Crystal record: Eu3Ni6Al2 (Im-3m)

The starting structure is that of Tb3Ni6Al2 (Im-3m), with Tb replaced by Eu.

VASP relaxed the atoms and the lattice in PBE+U, with PBE PAW potentials (Al, Ni_pv, Eu), a 520 eV cutoff, Gaussian smearing of 0.1 eV, U = 6 eV on Eu f and 4×4×4 k-points along the computed cell's own vectors. The spins are collinear and spin–orbit coupling is left out, so no moment has an orbital part. An atom's moment is the part within a sphere round it, so the atoms' moments needn't add up to the cell's. In a test, a search of spin orders like the one below ended with antiparallel spins for three in four known antiferromagnets, and with parallel ones for seven in eight ferromagnets.

Computing times, on virtual CPUs of a shared server
Method | k-points | Work | Runs | Total CPU time
PBE+U (VASP) | 4×4×4 | 1 cell of 22 atoms, relaxed | 5 | 27 h
A total includes any relaxation, mostly from another method's geometry, and further runs for band edges, spin states, other properties or references, whose cells and meshes can differ.

The PBE+U formation energy is against the pure elements, each relaxed by the same method, and has no fitted corrections. In a test on known compounds, such values lay typically 0.05 eV per atom from measured enthalpies, and over 0.18 in one case of ten. It doesn't show whether the crystal is stable against other compounds.

Property | Method and value
Net spin moment of the 22-atom cell | PBE+U gives 43.15 μB
Formation energy | PBE+U gives −0.259 eV/atom
Volume | PBE+U gives 17.22 Å³ per atom

In PBE+U the state given has parallel spins, and no gap or one of under 0.1 eV. Its spins started with sizes of 1.5 μB on Ni and 7 μB on Eu. The crystal was first relaxed from a start with the spin of Eu opposed to those of the 3d metals, and two other patterns of signs were then tried at that geometry. The first state is the one given. The nearest other had antiparallel spins that cancel, and lay 28 meV per atom of Eu above it. An order that wasn't tried may lie lower. The relaxation kept the symmetry of the atoms and their starting spins. Any distortions of under 0.02 Å were then averaged out.

The crystal is cubic (Im-3m). Its 22-atom cell in JSON:
{"lattice_angstrom": [[-4.5587, 4.5587, 4.5587], [4.5587, -4.5587, 4.5587], [4.5587, 4.5587, -4.5587]], "species": ["Al", "Al", "Al", "Al", "Ni", "Ni", "Ni", "Ni", "Ni", "Ni", "Ni", "Ni", "Ni", "Ni", "Ni", "Ni", "Eu", "Eu", "Eu", "Eu", "Eu", "Eu"], "fractional": [[0.0, 0.0, 0.5], [0.0, 0.5, 0.0], [0.5, 0.0, 0.0], [0.5, 0.5, 0.5], [0.3314, 0.3314, 0.6628], [0.6686, 0.0, 0.3314], [0.0, 0.6686, 0.3314], [0.6686, 0.3314, 0.0], [0.3314, 0.6628, 0.3314], [0.0, 0.3314, 0.6686], [0.3314, 0.6686, 0.0], [0.3314, 0.0, 0.6686], [0.6628, 0.3314, 0.3314], [0.6686, 0.6686, 0.3372], [0.6686, 0.3372, 0.6686], [0.3372, 0.6686, 0.6686], [0.7095, 0.7095, 0.0], [0.2905, 0.0, 0.2905], [0.0, 0.2905, 0.2905], [0.2905, 0.2905, 0.0], [0.7095, 0.0, 0.7095], [0.0, 0.7095, 0.7095]]}

Spin moments in μB, in the same order of atoms:
PBE+U: 0.00 0.00 0.00 0.00 −0.04 −0.04 −0.04 −0.04 −0.04 −0.04 −0.04 −0.04 −0.04 −0.04 −0.04 −0.04 6.74 6.74 6.74 6.74 6.74 6.74